Relaxed structures: Ba2FeTaO6

In Ba2FeTaO6, every Fe atom was replaced by Ti or Ru. Each began in the structure of Ba2FeTaO6, and the atoms and the lattice relaxed within its symmetry.

Ba2FeTaO6 (P4/mmm), spin-polarized, relaxed in PBEsol (Quantum ESPRESSO):
{"group": "P4/mmm", "cell": {"a": 3.987, "c": 8.314}, "sites": [["Ba", "2h", 0.5, 0.5, 0.2275], ["Fe", "1a", 0, 0, 0], ["O", "2e", 0, 0.5, 0.5], ["O", "2f", 0, 0.5, 0], ["O", "2g", 0, 0, 0.2635], ["Ta", "1b", 0, 0, 0.5]]}
